Relaxed structures: SrAuP

One point defect at a time was put into SrAuP: P vacancy; P-on-Au antisite; O interstitial. The perfect cell has 30 atoms. Its lattice was held, and the atoms relaxed.

A neutral P vacancy in SrAuP (I-4m2), 30-atom cell, relaxed in r2SCAN:
29
Lattice="-4.3196 -8.6391 0 -8.6391 4.3196 0 2.1598 -6.4793 -7.4923" pbc="T T T"
Au -8.816 -8.638 -6.219
Au -4.143 -8.64 -6.219
Au -4.29 -12.906 -6.128
Au -0.03 -8.692 -6.128
Au -4.32 -4.32 -6.108
P -6.49 -4.436 -4.886
P -2.149 -4.203 -4.886
P -10.807 -8.657 -4.796
P -2.152 -8.621 -4.796
Sr -8.639 -2.16 -3.792
Sr -4.321 -10.736 -3.722
Sr -8.638 -6.542 -3.722
Sr -4.296 -6.505 -3.726
Sr -4.343 -2.134 -3.726
P -6.479 -8.639 -2.671
P -6.473 -4.357 -2.576
P -2.166 -4.283 -2.576
P -10.776 -4.327 -2.523
P -6.502 0.007 -2.523
Au -6.562 -2.18 -1.393
Au -10.716 -2.139 -1.393
Au -6.458 -6.534 -1.341
Au -2.181 -2.105 -1.341
Au -6.479 2.16 -1.321
Sr -8.634 -4.334 -0.053
Sr -4.32 -4.32 -0.087
Sr -8.644 0.014 -0.053
Sr -4.273 0.045 -0.018
Sr -0.047 -0.045 -0.018

A neutral P vacancy in SrAuP (I-4m2), 30-atom cell, relaxed in PBEsol:
29
Lattice="-4.2749 -8.5498 0 -8.5498 4.2749 0 2.1374 -6.4123 -7.4165" pbc="T T T"
Au -4.245 -12.774 -6.061
Au -4.119 -8.556 -6.144
Au -0.03 -8.6 -6.061
Au -8.706 -8.543 -6.144
Au -4.275 -4.275 -6.039
P -10.694 -8.569 -4.759
P -2.131 -8.53 -4.759
P -6.425 -4.386 -4.849
P -2.125 -4.164 -4.849
Sr -8.55 -2.137 -3.754
Sr -4.272 -10.627 -3.687
Sr -8.552 -6.472 -3.687
Sr -4.249 -6.438 -3.693
Sr -4.301 -2.112 -3.693
P -6.412 -8.55 -2.643
P -10.658 -4.281 -2.49
P -6.405 -4.311 -2.546
P -2.145 -4.238 -2.546
P -6.441 0.006 -2.49
Au -6.497 -2.159 -1.381
Au -10.602 -2.116 -1.381
Au -6.394 -6.465 -1.34
Au -2.156 -2.085 -1.34
Au -6.412 2.137 -1.315
Sr -4.275 -4.275 -0.08
Sr -8.546 -4.287 -0.043
Sr -8.554 0.012 -0.043
Sr -4.236 0.037 -0.013
Sr -0.039 -0.037 -0.013

A neutral P-on-Au antisite in SrAuP (I-4m2), 30-atom cell, relaxed in r2SCAN:
30
Lattice="-4.3196 -8.6391 0 -8.6391 4.3196 0 2.1598 -6.4793 -7.4923" pbc="T T T"
Sr -2.125 -10.76 -7.468
Sr -6.505 -6.492 -7.458
Au -4.347 -12.829 -6.168
Au 0.021 -8.655 -6.114
Au -8.656 -8.641 -6.146
Au -4.297 -8.616 -6.107
Au -4.403 -4.386 -6.109
P -10.804 -8.669 -4.963
P -6.493 -8.748 -4.994
P -2.156 -8.634 -4.888
P -2.2 -4.314 -4.937
P -6.504 -4.413 -4.76
Sr -4.341 -2.192 -3.771
Sr -8.67 -2.137 -3.766
Sr -4.308 -10.811 -3.749
Sr -8.534 -6.542 -3.59
Sr -4.458 -6.546 -3.593
P -6.493 -8.846 -2.754
P -2.186 -4.363 -2.629
P -10.793 -4.328 -2.594
P -6.511 0.034 -2.642
P -6.488 -4.196 -2.419
Au -10.814 -2.154 -1.357
Au -2.158 -2.219 -1.33
Au -6.476 -2.016 -1.308
Au -6.521 2.178 -1.32
P -6.486 -6.153 -1.176
Sr -4.372 -8.582 -0.122
Sr -8.706 -4.293 -0.023
Sr -4.299 0.058 -0.041

A neutral P-on-Au antisite in SrAuP (I-4m2), 30-atom cell, relaxed in PBEsol:
30
Lattice="-4.2749 -8.5498 0 -8.5498 4.2749 0 2.1374 -6.4123 -7.4165" pbc="T T T"
Sr -2.121 -10.659 -7.4
Sr -6.434 -6.421 -7.378
Au -4.296 -12.735 -6.13
Au -8.561 -8.541 -6.068
Au 0.012 -8.562 -6.042
Au -4.268 -8.525 -6.035
Au -4.34 -4.328 -6.04
P -10.697 -8.569 -4.908
P -6.427 -8.637 -4.917
P -2.168 -4.253 -4.891
P -2.14 -8.536 -4.847
P -6.435 -4.345 -4.753
Sr -4.265 -10.705 -3.717
Sr -4.301 -2.157 -3.726
Sr -8.576 -2.108 -3.732
Sr -8.462 -6.452 -3.563
Sr -4.398 -6.454 -3.563
P -6.42 -8.724 -2.685
P -10.682 -4.276 -2.559
P -2.163 -4.304 -2.592
P -6.441 0.031 -2.597
P -6.422 -4.177 -2.431
Au -2.144 -2.196 -1.32
Au -10.699 -2.129 -1.343
Au -6.416 -2.026 -1.303
Au -6.449 2.149 -1.317
P -6.425 -6.173 -1.18
Sr -4.316 -8.504 -0.098
Sr -8.603 -4.26 -0.032
Sr -4.26 0.047 -0.033

A neutral O interstitial in SrAuP (I-4m2), 30-atom cell, relaxed in r2SCAN:
31
Lattice="-4.3196 -8.6391 0 -8.6391 4.3196 0 2.1598 -6.4793 -7.4923" pbc="T T T"
Sr -2.146 -6.431 -7.461
Sr -6.482 -2.148 -7.459
Au -4.312 -8.59 -6.154
Au -8.599 -8.406 -6.153
Au -4.38 -12.71 -6.129
Au 0.022 -8.634 -6.127
Au -4.324 -4.302 -6.129
O -6.488 -1.452 -5.084
P -6.481 -8.682 -4.89
P -2.151 -8.674 -4.899
P -10.804 -8.472 -4.896
P -6.464 -4.524 -4.888
P -2.174 -4.339 -4.878
Sr -8.595 -2.123 -3.812
Sr -4.368 -2.123 -3.814
Sr -4.377 -10.716 -3.687
Sr -4.312 -6.48 -3.734
Sr -8.589 -6.427 -3.68
P -6.488 -8.587 -2.567
P -10.794 -4.277 -2.581
P -6.474 -4.288 -2.601
P -2.162 -4.268 -2.576
P -6.476 0.126 -2.566
Au -10.799 -2.126 -1.354
Au -6.482 -2.09 -1.38
Au -6.448 -6.454 -1.312
Au -2.194 -2.111 -1.334
Au -6.471 2.237 -1.322
Sr -4.325 -4.251 -0.058
Sr -8.658 -4.236 -0.008
Sr -8.625 0.052 -0.017

A neutral O interstitial in SrAuP (I-4m2), 30-atom cell, relaxed in PBEsol:
31
Lattice="-4.2749 -8.5498 0 -8.5498 4.2749 0 2.1374 -6.4123 -7.4165" pbc="T T T"
Sr -2.123 -6.363 -7.386
Sr -6.416 -2.122 -7.39
Au -4.329 -12.581 -6.062
Au 0.019 -8.552 -6.057
Au -4.268 -8.505 -6.085
Au -8.514 -8.32 -6.084
Au -4.278 -4.257 -6.058
O -6.42 -1.464 -5.026
P -2.13 -8.591 -4.855
P -10.691 -8.381 -4.857
P -6.414 -8.59 -4.844
P -6.398 -4.482 -4.843
P -2.149 -4.294 -4.832
Sr -8.512 -2.098 -3.773
Sr -4.316 -2.096 -3.774
Sr -4.268 -6.412 -3.698
Sr -4.329 -10.605 -3.65
Sr -8.504 -6.362 -3.64
P -6.41 -4.239 -2.565
P -6.419 -8.492 -2.531
P -10.686 -4.233 -2.548
P -2.139 -4.22 -2.539
P -6.406 0.121 -2.535
Au -6.416 -2.064 -1.376
Au -6.381 -6.377 -1.309
Au -10.689 -2.099 -1.348
Au -2.171 -2.084 -1.327
Au -6.405 2.212 -1.314
Sr -4.282 -4.206 -0.062
Sr -8.57 -4.19 -0.01
Sr -8.533 0.053 -0.02
